Relaxed structures: Rh5CuAl4

One point defect at a time was put into Rh5CuAl4: Rh-on-Al antisite (8-fold site); Al-on-Cu antisite; Cu-on-Rh antisite (next to 4 Al and 4 Cu). The perfect cell has 40 atoms. Its lattice was held, and the atoms relaxed.

Rh5CuAl4 (P4/mmm), relaxed in PBEsol:
{"group": "P4/mmm", "cell": {"a": 2.967, "c": 14.779}, "sites": [["Al", "2h", 0.5, 0.5, 0.1018], ["Al", "2h", 0.5, 0.5, 0.3063], ["Cu", "1d", 0.5, 0.5, 0.5], ["Rh", "1a", 0, 0, 0], ["Rh", "2g", 0, 0, 0.1997], ["Rh", "2g", 0, 0, 0.3988]]}

A neutral Rh-on-Al antisite (8-fold site) in Rh5CuAl4 (P4/mmm), 40-atom cell, relaxed in r2SCAN:
{"group": "I4mm", "cell": {"a": 5.943, "c": 29.673}, "sites": [["Al", "2a", 0, 0, 0.0969], ["Al", "2a", 0, 0, 0.2005], ["Al", "2a", 0, 0, 0.402], ["Al", "2a", 0, 0, 0.597], ["Al", "2a", 0, 0, 0.6979], ["Al", "2a", 0, 0, 0.8008], ["Al", "2a", 0, 0, 0.9044], ["Al", "4b", 0, 0.5, 0.097], ["Al", "4b", 0, 0.5, 0.199], ["Al", "4b", 0, 0.5, 0.3007], ["Al", "4b", 0, 0.5, 0.4032], ["Cu", "2a", 0, 0, 0.5004], ["Cu", "2a", 0, 0, 0], ["Cu", "4b", 0, 0.5, 0.0002], ["Rh", "2a", 0, 0, 0.3005], ["Rh", "8c", 0.2462, 0.2462, 0.749], ["Rh", "8c", 0.2466, 0.2466, 0.8509], ["Rh", "8c", 0.249, 0.249, 0.4496], ["Rh", "8c", 0.2493, 0.2493, 0.1496], ["Rh", "8c", 0.2498, 0.2498, 0.0508]]}

A neutral Rh-on-Al antisite (8-fold site) in Rh5CuAl4 (P4/mmm), 40-atom cell, relaxed in PBEsol:
{"group": "I4mm", "cell": {"a": 5.933, "c": 29.557}, "sites": [["Al", "2a", 0, 0, 0.0967], ["Al", "2a", 0, 0, 0.2006], ["Al", "2a", 0, 0, 0.4019], ["Al", "2a", 0, 0, 0.5968], ["Al", "2a", 0, 0, 0.6978], ["Al", "2a", 0, 0, 0.8009], ["Al", "2a", 0, 0, 0.9047], ["Al", "4b", 0, 0.5, 0.0968], ["Al", "4b", 0, 0.5, 0.1989], ["Al", "4b", 0, 0.5, 0.3007], ["Al", "4b", 0, 0.5, 0.4034], ["Cu", "2a", 0, 0, 0.5004], ["Cu", "2a", 0, 0, 0.9999], ["Cu", "4b", 0, 0.5, 0.0002], ["Rh", "2a", 0, 0, 0.3006], ["Rh", "8c", 0.2463, 0.2463, 0.7491], ["Rh", "8c", 0.2466, 0.2466, 0.851], ["Rh", "8c", 0.2488, 0.2488, 0.45], ["Rh", "8c", 0.2492, 0.2492, 0.1495], ["Rh", "8c", 0.2497, 0.2497, 0.0504]]}

A neutral Al-on-Cu antisite in Rh5CuAl4 (P4/mmm), 40-atom cell, relaxed in r2SCAN:
{"group": "I4/mmm", "cell": {"a": 5.943, "c": 29.673}, "sites": [["Al", "2b", 0, 0, 0.5], ["Al", "4e", 0, 0, 0.0975], ["Al", "4e", 0, 0, 0.1993], ["Al", "4e", 0, 0, 0.3007], ["Al", "4e", 0, 0, 0.4018], ["Al", "8g", 0, 0.5, 0.0972], ["Al", "8g", 0, 0.5, 0.1993], ["Cu", "2a", 0, 0, 0], ["Cu", "4c", 0, 0.5, 0], ["Rh", "8f", 0.25, 0.25, 0.25], ["Rh", "16m", 0.2489, 0.2489, 0.4491], ["Rh", "16m", 0.2499, 0.2499, 0.1503]]}

A neutral Al-on-Cu antisite in Rh5CuAl4 (P4/mmm), 40-atom cell, relaxed in PBEsol:
{"group": "I4/mmm", "cell": {"a": 5.933, "c": 29.557}, "sites": [["Al", "2b", 0, 0, 0.5], ["Al", "4e", 0, 0, 0.0973], ["Al", "4e", 0, 0, 0.1993], ["Al", "4e", 0, 0, 0.3007], ["Al", "4e", 0, 0, 0.4018], ["Al", "8g", 0, 0.5, 0.097], ["Al", "8g", 0, 0.5, 0.1992], ["Cu", "2a", 0, 0, 0], ["Cu", "4c", 0, 0.5, 0], ["Rh", "8f", 0.25, 0.25, 0.25], ["Rh", "16m", 0.249, 0.249, 0.4494], ["Rh", "16m", 0.2498, 0.2498, 0.1501]]}

A neutral Cu-on-Rh antisite (next to 4 Al and 4 Cu) in Rh5CuAl4 (P4/mmm), 40-atom cell, relaxed in r2SCAN:
{"group": "I4mm", "cell": {"a": 5.943, "c": 29.673}, "sites": [["Al", "8c", 0.2484, 0.2484, 0.653], ["Al", "8c", 0.249, 0.249, 0.8467], ["Al", "8c", 0.2496, 0.2496, 0.0509], ["Al", "8c", 0.2497, 0.2497, 0.449], ["Cu", "2a", 0, 0, 0.2029], ["Cu", "8c", 0.2465, 0.2465, 0.2493], ["Rh", "2a", 0, 0, 0.0001], ["Rh", "2a", 0, 0, 0.1019], ["Rh", "2a", 0, 0, 0.3013], ["Rh", "2a", 0, 0, 0.4001], ["Rh", "2a", 0, 0, 0.5], ["Rh", "2a", 0, 0, 0.5996], ["Rh", "2a", 0, 0, 0.6993], ["Rh", "2a", 0, 0, 0.8], ["Rh", "2a", 0, 0, 0.9], ["Rh", "4b", 0, 0.5, 0.0002], ["Rh", "4b", 0, 0.5, 0.1001], ["Rh", "4b", 0, 0.5, 0.1986], ["Rh", "4b", 0, 0.5, 0.3004], ["Rh", "4b", 0, 0.5, 0.4001]]}

A neutral Cu-on-Rh antisite (next to 4 Al and 4 Cu) in Rh5CuAl4 (P4/mmm), 40-atom cell, relaxed in PBEsol:
{"group": "I4mm", "cell": {"a": 5.933, "c": 29.557}, "sites": [["Al", "8c", 0.2486, 0.2486, 0.6532], ["Al", "8c", 0.2489, 0.2489, 0.8465], ["Al", "8c", 0.2496, 0.2496, 0.051], ["Al", "8c", 0.2497, 0.2497, 0.449], ["Cu", "2a", 0, 0, 0.2031], ["Cu", "8c", 0.2464, 0.2464, 0.2493], ["Rh", "2a", 0, 0, 0.0001], ["Rh", "2a", 0, 0, 0.102], ["Rh", "2a", 0, 0, 0.301], ["Rh", "2a", 0, 0, 0.3999], ["Rh", "2a", 0, 0, 0.5001], ["Rh", "2a", 0, 0, 0.5998], ["Rh", "2a", 0, 0, 0.6998], ["Rh", "2a", 0, 0, 0.7996], ["Rh", "2a", 0, 0, 0.8999], ["Rh", "4b", 0, 0.5, 0.0002], ["Rh", "4b", 0, 0.5, 0.1003], ["Rh", "4b", 0, 0.5, 0.199], ["Rh", "4b", 0, 0.5, 0.3], ["Rh", "4b", 0, 0.5, 0.3999]]}
